Relaxed structures: Ag5Cu

The outermost plane of Ag on both faces of a (010) film of Ag5Cu was replaced by Zn, Cd or Au. The film has 36 atoms in its cell. They relaxed, at the in-plane lattice that an earlier step gave it.

A (010) film of Ag5Cu, about 8 Å thick ({11-20} on the underlying hexagonal axes), relaxed in PBEsol:
36
Lattice="6.6414 -0.0184 0 -2.9144 10.0236 0 0 0 20.0588" pbc="T T F"
Ag 4.564 1.101 6.501
Ag 1.658 1.631 6.507
Ag 1.242 4.478 6.48
Ag -1.842 7.807 6.497
Ag 2.125 8.423 6.592
Cu -1.37 5.087 6.914
Ag 3.474 3.345 7.795
Ag 3.087 6.102 7.84
Ag -0.154 9.507 7.82
Ag -0.441 2.827 7.855
Ag 0.316 6.721 7.874
Cu 0.026 0.02 7.961
Ag 4.568 1.104 9.324
Ag 1.67 1.62 9.318
Ag 1.296 4.492 9.303
Ag -1.872 7.872 9.301
Cu 5.183 4.99 9.378
Ag 2.033 8.365 9.387
Ag 3.49 3.354 10.671
Ag 3.111 6.116 10.735
Ag 0.213 6.632 10.741
Cu 3.726 10.002 10.681
Ag -0.415 2.86 10.758
Ag -0.162 9.503 10.755
Cu -1.431 5.032 12.098
Ag 4.544 1.09 12.219
Ag 1.774 1.709 12.185
Ag 1.304 4.496 12.239
Ag -1.898 7.839 12.204
Ag 2.017 8.357 12.264
Cu 0.087 0.075 13.145
Ag 3.582 3.411 13.467
Ag -0.385 2.795 13.562
Ag 3.107 6.113 13.558
Ag 0.201 6.643 13.552
Ag -0.216 9.49 13.579

A (010) film of Ag5Cu, about 8 Å thick ({11-20} on the underlying hexagonal axes), relaxed in r2SCAN:
36
Lattice="6.6414 -0.0184 0 -2.9144 10.0236 0 0 0 20.0588" pbc="T T F"
Ag 4.61 1.113 6.387
Ag 1.62 1.605 6.395
Ag 1.254 4.503 6.366
Ag -1.827 7.838 6.392
Ag 2.104 8.398 6.482
Cu -1.384 5.074 6.827
Ag 3.452 3.317 7.731
Ag -0.424 2.851 7.798
Ag 3.108 6.115 7.787
Ag 0.294 6.709 7.825
Ag -0.128 9.534 7.754
Cu -2.908 10.023 7.889
Ag 4.603 1.116 9.303
Ag 1.637 1.589 9.3
Ag 1.319 4.507 9.278
Cu 5.162 4.966 9.33
Ag -1.859 7.913 9.277
Ag 2.017 8.348 9.366
Ag 3.474 3.336 10.693
Cu 3.705 9.978 10.729
Ag -0.401 2.901 10.782
Ag 3.146 6.127 10.756
Ag 0.18 6.601 10.759
Ag -0.139 9.519 10.781
Ag 1.751 1.697 12.234
Cu -1.451 5.011 12.169
Ag 4.565 1.103 12.272
Ag 1.329 4.522 12.305
Ag -1.882 7.863 12.261
Ag 1.994 8.329 12.328
Cu 0.073 0.063 13.232
Ag 3.561 3.386 13.577
Ag -0.37 2.826 13.667
Ag 3.153 6.125 13.672
Ag 0.162 6.616 13.664
Ag -0.203 9.515 13.693

A (010) film of Ag5Cu, about 8 Å thick ({11-20} on the underlying hexagonal axes), with Zn for the outermost Ag, relaxed in PBEsol:
36
Lattice="6.6414 -0.0184 0 -2.9144 10.0236 0 0 0 20.0971" pbc="T T F"
Zn 4.619 1.048 6.736
Zn 1.663 1.653 6.73
Zn 1.223 4.483 6.681
Zn -1.926 7.848 6.735
Zn 2.157 8.451 6.819
Cu -1.355 5.078 6.887
Ag 3.454 3.303 7.705
Ag -0.151 9.524 7.708
Ag -0.432 2.814 7.793
Ag 3.08 6.105 7.777
Ag 0.305 6.751 7.786
Cu 0.04 0.018 7.916
Ag 1.315 4.504 9.323
Cu 5.165 4.972 9.342
Ag 4.603 1.093 9.396
Ag 1.647 1.582 9.392
Ag -1.861 7.926 9.366
Ag 2.016 8.341 9.464
Ag 3.473 3.329 10.634
Ag -0.403 2.915 10.731
Ag 3.146 6.104 10.702
Ag 0.19 6.594 10.706
Ag -0.142 9.516 10.774
Cu 3.708 9.984 10.755
Cu -1.418 5.03 12.182
Ag 4.537 1.093 12.32
Ag 1.763 1.739 12.311
Ag -1.89 7.826 12.304
Ag 1.306 4.513 12.389
Ag 1.997 8.315 12.392
Cu 0.103 0.066 13.21
Zn 3.614 3.439 13.279
Zn -0.468 2.836 13.362
Zn 3.162 6.059 13.361
Zn 0.206 6.664 13.367
Zn -0.235 9.494 13.416

A (010) film of Ag5Cu, about 8 Å thick ({11-20} on the underlying hexagonal axes), with Zn for the outermost Ag, relaxed in r2SCAN:
36
Lattice="6.6414 -0.0184 0 -2.9144 10.0236 0 0 0 20.0971" pbc="T T F"
Zn 1.223 4.473 6.602
Zn 4.601 1.049 6.667
Zn 1.694 1.677 6.653
Zn -1.936 7.841 6.662
Cu -1.347 5.09 6.792
Zn 2.156 8.455 6.764
Ag -0.16 9.523 7.633
Ag -0.427 2.812 7.728
Ag 3.462 3.306 7.659
Ag 3.083 6.105 7.729
Ag 0.3 6.747 7.738
Cu 0.05 0.036 7.759
Ag 1.326 4.504 9.29
Cu 5.151 4.953 9.262
Ag -1.865 7.973 9.342
Ag 4.643 1.082 9.379
Ag 1.603 1.541 9.379
Ag 2.004 8.323 9.456
Ag 3.461 3.311 10.641
Ag 3.185 6.093 10.718
Ag 0.146 6.553 10.718
Ag -0.407 2.961 10.755
Ag -0.132 9.516 10.807
Cu 3.694 9.965 10.835
Cu -1.407 5.048 12.339
Ag 4.54 1.094 12.368
Ag 1.757 1.735 12.359
Ag -1.884 7.824 12.369
Ag 2.005 8.318 12.438
Ag 1.298 4.512 12.464
Cu 0.11 0.078 13.305
Zn 3.613 3.444 13.333
Zn -0.478 2.829 13.435
Zn 3.144 6.061 13.43
Zn 0.237 6.689 13.444
Zn -0.234 9.485 13.495

A (010) film of Ag5Cu, about 8 Å thick ({11-20} on the underlying hexagonal axes), with Cd for the outermost Ag, relaxed in PBEsol:
36
Lattice="6.6414 -0.0184 0 -2.9144 10.0236 0 0 0 20.0971" pbc="T T F"
Cd 4.639 1.148 6.397
Cd 1.587 1.565 6.388
Cd 1.266 4.546 6.371
Cd -1.802 7.826 6.399
Cd 2.045 8.334 6.45
Cu -1.4 5.062 6.874
Ag 3.451 3.324 7.791
Ag -0.127 9.529 7.808
Ag -0.42 2.872 7.866
Ag 3.111 6.116 7.861
Ag 0.273 6.685 7.902
Cu -2.908 10.022 8.008
Ag 4.586 1.114 9.348
Ag 1.676 1.617 9.338
Ag 1.324 4.496 9.346
Ag -1.865 7.905 9.342
Cu 5.179 4.997 9.386
Ag 2.032 8.359 9.395
Cu 6.636 -0.015 10.711
Ag 3.489 3.347 10.702
Ag 3.128 6.126 10.749
Ag -0.408 2.893 10.755
Ag 0.219 6.629 10.759
Ag -0.133 9.508 10.751
Cu -1.45 5.011 12.089
Ag 4.568 1.104 12.237
Ag 1.731 1.673 12.195
Ag -1.877 7.884 12.231
Ag 1.33 4.517 12.289
Ag 1.994 8.336 12.307
Cu 0.057 0.05 13.223
Cd 3.502 3.323 13.647
Cd -0.345 2.815 13.698
Cd 3.182 6.16 13.7
Cd 0.13 6.577 13.709
Cd -0.191 9.558 13.726

A (010) film of Ag5Cu, about 8 Å thick ({11-20} on the underlying hexagonal axes), with Cd for the outermost Ag, relaxed in r2SCAN:
36
Lattice="6.6414 -0.0184 0 -2.9144 10.0236 0 0 0 20.0971" pbc="T T F"
Cd 4.651 1.156 6.299
Cd 1.577 1.552 6.29
Cd 1.266 4.551 6.272
Cd -1.791 7.835 6.307
Cd 2.036 8.325 6.351
Cu -1.401 5.057 6.81
Ag 3.442 3.311 7.745
Ag -0.411 2.872 7.82
Ag 3.118 6.121 7.814
Ag -0.12 9.541 7.757
Ag 0.267 6.682 7.857
Cu 0.002 -0.001 7.953
Ag 4.598 1.12 9.333
Ag 1.663 1.605 9.329
Ag 1.331 4.5 9.326
Ag -1.861 7.92 9.323
Cu 5.17 4.988 9.352
Ag 2.028 8.358 9.371
Ag 3.485 3.346 10.726
Cu 3.713 10 10.745
Ag -0.404 2.908 10.774
Ag 3.141 6.131 10.764
Ag 0.206 6.616 10.768
Ag -0.126 9.511 10.771
Cu -1.456 5.011 12.145
Ag 1.724 1.67 12.24
Ag 4.575 1.11 12.283
Ag 1.337 4.529 12.341
Ag -1.869 7.883 12.277
Ag 1.985 8.323 12.353
Cu 0.056 0.045 13.288
Cd 3.494 3.313 13.746
Cd -0.334 2.824 13.79
Cd 3.194 6.168 13.798
Cd 0.12 6.564 13.807
Cd -0.192 9.563 13.825

A (010) film of Ag5Cu, about 8 Å thick ({11-20} on the underlying hexagonal axes), with Au for the outermost Ag, relaxed in PBEsol:
36
Lattice="6.6414 -0.0184 0 -2.9144 10.0236 0 0 0 20.0971" pbc="T T F"
Au 1.209 4.457 6.52
Au -1.856 7.731 6.53
Au 4.508 1.09 6.551
Au 1.717 1.695 6.572
Au 2.176 8.459 6.633
Cu -1.33 5.124 6.884
Ag 3.51 3.383 7.801
Ag 3.069 6.08 7.848
Ag -0.184 9.482 7.815
Cu 0.042 0.058 7.883
Ag -0.461 2.809 7.867
Ag 0.352 6.74 7.86
Ag 1.287 4.484 9.335
Ag -1.881 7.884 9.324
Ag 4.572 1.094 9.37
Ag 1.641 1.59 9.372
Cu 5.17 4.97 9.368
Ag 2.021 8.362 9.433
Ag 3.478 3.35 10.664
Ag 3.115 6.106 10.727
Ag 0.184 6.602 10.726
Cu 3.713 9.981 10.729
Ag -0.424 2.872 10.773
Ag -0.17 9.496 10.762
Ag 4.526 1.068 12.249
Ag 1.809 1.729 12.237
Cu -1.415 5.07 12.214
Ag -1.918 7.821 12.23
Ag 1.273 4.47 12.282
Ag 2.053 8.395 12.296
Cu 0.127 0.113 13.214
Au 3.633 3.448 13.464
Au 3.051 6.101 13.546
Au 0.26 6.707 13.526
Au -0.399 2.719 13.567
Au -0.248 9.469 13.577

A (010) film of Ag5Cu, about 8 Å thick ({11-20} on the underlying hexagonal axes), with Au for the outermost Ag, relaxed in r2SCAN:
36
Lattice="6.6414 -0.0184 0 -2.9144 10.0236 0 0 0 20.0971" pbc="T T F"
Au 4.541 1.099 6.441
Au 1.216 4.494 6.402
Au -1.844 7.742 6.422
Au 1.704 1.691 6.465
Au 2.148 8.424 6.535
Cu -1.339 5.124 6.771
Cu 0.035 0.041 7.737
Ag 3.496 3.367 7.735
Ag -0.163 9.502 7.747
Ag -0.445 2.838 7.8
Ag 3.09 6.091 7.805
Ag 0.322 6.726 7.837
Ag 4.628 1.095 9.342
Ag 1.58 1.538 9.344
Ag 1.315 4.499 9.309
Cu 5.147 4.942 9.291
Ag -1.875 7.945 9.302
Ag 2.004 8.335 9.427
Ag 3.461 3.323 10.67
Ag -0.418 2.933 10.795
Ag 3.171 6.107 10.755
Ag 0.123 6.55 10.753
Ag -0.143 9.511 10.788
Cu 3.69 9.953 10.806
Ag 4.548 1.079 12.292
Ag 1.78 1.714 12.26
Ag -1.902 7.85 12.297
Ag 1.294 4.49 12.35
Cu -1.423 5.053 12.36
Ag 2.039 8.379 12.362
Cu 0.119 0.112 13.326
Au 3.606 3.412 13.562
Au 0.247 6.703 13.632
Au -0.386 2.73 13.675
Au 3.084 6.111 13.656
Au -0.241 9.506 13.695
